Computed properties of TiWVN3 (Imm2)

This crystal was modelled from TiNbVN3 (Imm2; itself made from NbN by substitution) by replacing Nb by Ta, then replacing Ta by W.

Method
The geometry is from r2SCAN (VASP, 520 eV cutoff) under symmetry constraints. Values from PBEsol (VASP), the machine-learned potential PET-OMat-S and LAK (VASP) follow a separate relaxation.

Computing times, on virtual CPUs of a shared Intel Xeon server
Method | k-points | One run
r2SCAN (VASP) | 12×12×12 | not given
r2SCAN (GPAW) | 12×12×12 | 14 min on 8 CPUs
PBEsol (VASP) | 12×12×12 | not given
LAK (VASP) | 12×12×12 | not given
PET-OMat-S | n/a | under 1 s on 1 CPU
One run is the wall time to compute the 6-atom cell from scratch, at fixed geometry with those k-points, plus any analysis of its bands, orbitals and charges, which differs between methods.

A machine-learned potential finds that this structure, once disturbed, distorts and gains at least 59 meV per atom. The density of states is a broadened average over interpolated bands, and can be 20% or more from the value at the Fermi level itself.

Structure
Orthorhombic, Imm2 (No. 44), with a = 2.962 Å, b = 4.205 Å, c = 9.157 Å
N 2a (0, 0, 0.003), 2a (0, 0, 0.321), 2a (0, 0, 0.668)
Ti 2b (1/2, 0, 0.166)
V 2b (0, 1/2, 0.350)
W 2b (1/2, 0, 0.491)

Properties
Property | Method and value
Formation energy (eV/atom) | r2SCAN gives −1.033, PBEsol gives −1.086, PET-OMat-S gives −0.926, LAK gives −0.897
Volume per atom (Å³) | r2SCAN gives 9.50, PBEsol gives 9.29, PET-OMat-S gives 9.64, LAK gives 9.75
Density of states at E_F (states/eV per atom) | r2SCAN gives 0.58, PBEsol gives 0.61, LAK gives 0.57

It has no band gap in r2SCAN, and the states at the Fermi level are mainly V d and Ti d.

Stability
At 0 K, PET-OMat-S finds it unstable, with imaginary vibration at the zone centre (down to 177i cm⁻¹).